Relaxed structures: Ti2N

Biaxial strain was applied to Ti2N in the (001) plane. Positive strain is tensile. The atoms and the rest of the lattice relaxed, so that the only stress is the imposed one.

Ti2N (I41/amd), relaxed in revTPSS (VASP):
{"group": "I4_1/amd", "origin": 2, "cell": {"a": 4.135, "c": 8.789}, "sites": [["N", "4a", 0, 0.25, 0.875], ["Ti", "8e", 0, 0.25, 0.1088]]}

Ti2N (I41/amd), -0.8% biaxial strain in the (001) plane, relaxed in PBEsol (Quantum ESPRESSO):
{"group": "I4_1/amd", "origin": 2, "cell": {"a": 4.073, "c": 8.814}, "sites": [["N", "4a", 0, 0.25, 0.875], ["Ti", "8e", 0, 0.25, 0.106]]}

Ti2N (I41/amd), -1.6% biaxial strain in the (001) plane, relaxed in PBEsol (Quantum ESPRESSO):
{"group": "I4_1/amd", "origin": 2, "cell": {"a": 4.041, "c": 8.855}, "sites": [["N", "4a", 0, 0.25, 0.875], ["Ti", "8e", 0, 0.25, 0.1056]]}

Ti2N (I41/amd), -2.4% biaxial strain in the (001) plane, relaxed in PBEsol (Quantum ESPRESSO):
{"group": "I4_1/amd", "origin": 2, "cell": {"a": 4.008, "c": 8.896}, "sites": [["N", "4a", 0, 0.25, 0.875], ["Ti", "8e", 0, 0.25, 0.1052]]}

Ti2N (I41/amd), -2.4% biaxial strain in the (001) plane, relaxed in revTPSS (VASP):
{"group": "I4_1/amd", "origin": 2, "cell": {"a": 4.036, "c": 8.909}, "sites": [["N", "4a", 0, 0.25, 0.875], ["Ti", "8e", 0, 0.25, 0.1074]]}

Ti2N (I41/amd), -2.4% biaxial strain in the (001) plane, other dimensions held, relaxed in PBEsol (Quantum ESPRESSO):
{"group": "I4_1/amd", "origin": 2, "cell": {"a": 4.008, "c": 8.774}, "sites": [["N", "4a", 0, 0.25, 0.875], ["Ti", "8e", 0, 0.25, 0.1067]]}
